Relaxed structures: Li3P

In Li3P, every P atom was replaced by N or Sb. Each began in the structure of Li3P, and the atoms and the lattice relaxed within its symmetry.

Li3P (P63/mmc), relaxed in RPBE (GPAW):
{"group": "P6_3/mmc", "cell": {"a": 4.292, "c": 7.666}, "sites": [["Li", "2b", 0, 0, 0.25], ["Li", "4f", "1/3", "2/3", 0.5837], ["P", "2c", "1/3", "2/3", 0.25]]}

Li3P (P63/mmc), relaxed in PBE (SIESTA):
{"group": "P6_3/mmc", "cell": {"a": 4.274, "c": 7.632}, "sites": [["Li", "2b", 0, 0, 0.25], ["Li", "4f", "1/3", "2/3", 0.5828], ["P", "2c", "1/3", "2/3", 0.25]]}

Li3N (P63/mmc), relaxed in r2SCAN (VASP):
{"group": "P6_3/mmc", "cell": {"a": 3.524, "c": 6.275}, "sites": [["Li", "2b", 0, 0, 0.25], ["Li", "4f", "1/3", "2/3", 0.5779], ["N", "2c", "1/3", "2/3", 0.25]]}

Li3N (P63/mmc), relaxed in RPBE (GPAW):
{"group": "P6_3/mmc", "cell": {"a": 3.634, "c": 6.449}, "sites": [["Li", "2b", 0, 0, 0.25], ["Li", "4f", "1/3", "2/3", 0.5755], ["N", "2c", "1/3", "2/3", 0.25]]}

Li3N (P63/mmc), relaxed in PBE (SIESTA):
{"group": "P6_3/mmc", "cell": {"a": 3.597, "c": 6.39}, "sites": [["Li", "2b", 0, 0, 0.25], ["Li", "4f", "1/3", "2/3", 0.5753], ["N", "2c", "1/3", "2/3", 0.25]]}

Li3Sb (P63/mmc), relaxed in RPBE (GPAW):
{"group": "P6_3/mmc", "cell": {"a": 4.74, "c": 8.432}, "sites": [["Li", "2b", 0, 0, 0.25], ["Li", "4f", "1/3", "2/3", 0.5878], ["Sb", "2c", "1/3", "2/3", 0.25]]}

Li3Sb (P63/mmc), relaxed in PBE (SIESTA):
{"group": "P6_3/mmc", "cell": {"a": 4.707, "c": 8.381}, "sites": [["Li", "2b", 0, 0, 0.25], ["Li", "4f", "1/3", "2/3", 0.5876], ["Sb", "2c", "1/3", "2/3", 0.25]]}
